Crystal record: Nb4S3Se4Te (P3m1)

Nb4S3Se4Te was built from W4S3Se4Te (P3m1; itself made from WS2 by substitution) by replacing W by Nb.

Method
Structure relaxed by r2SCAN+D3(BJ) in the program VASP. Relaxed separately: rev-vdW-DF2 (VASP).

Computing times, on virtual CPUs of a shared AMD EPYC server
Method | k-points | One run
r2SCAN+D3(BJ) (VASP) | 11×11×1 | not given
r2SCAN+D3(BJ) (GPAW) | 11×11×1 | 3.6 min on 8 CPUs
rev-vdW-DF2 (VASP) | 11×11×1 | not given
r2SCAN (VASP) | 11×11×1 | not given
One run is the wall time to compute the 12-atom cell from scratch, at fixed geometry with those k-points, plus any analysis of its bands, orbitals and charges, which differs between methods.

The formation energy's elemental references include the S8 molecule. The density of states is a broadened average over interpolated bands, and can be 20% or more from the value at the Fermi level itself.

Structure
The crystal is trigonal (P3m1). Its primitive cell in POSCAR format:
Nb4S3Se4Te
1.0
-1.7172 -2.9742 0
3.4343 0 0
0 0 25.4994
S Se Te Nb
3 4 1 4
Direct
0.6667 0.3333 0.4484
0 0 0.5643
0 0 0.6832
0.6667 0.3333 0.3238
0 0 0.0533
0.6667 0.3333 0.8021
0.6667 0.3333 0.9329
0 0 0.1937
0.6667 0.3333 0.117
0 0 0.3906
0.6667 0.3333 0.6235
0 0 0.8672

Properties
Property | Method and value
Formation energy (eV/atom) | r2SCAN+D3(BJ) gives −1.012, rev-vdW-DF2 gives −0.926
Volume per atom (Å³) | r2SCAN+D3(BJ) gives 21.70, rev-vdW-DF2 gives 21.57
Density of states within 0.4 eV of E_F (states/eV per atom) | r2SCAN+D3(BJ) gives 0.73, rev-vdW-DF2 gives 0.78

It has no band gap in r2SCAN+D3(BJ), and the states at the Fermi level are mainly Nb d.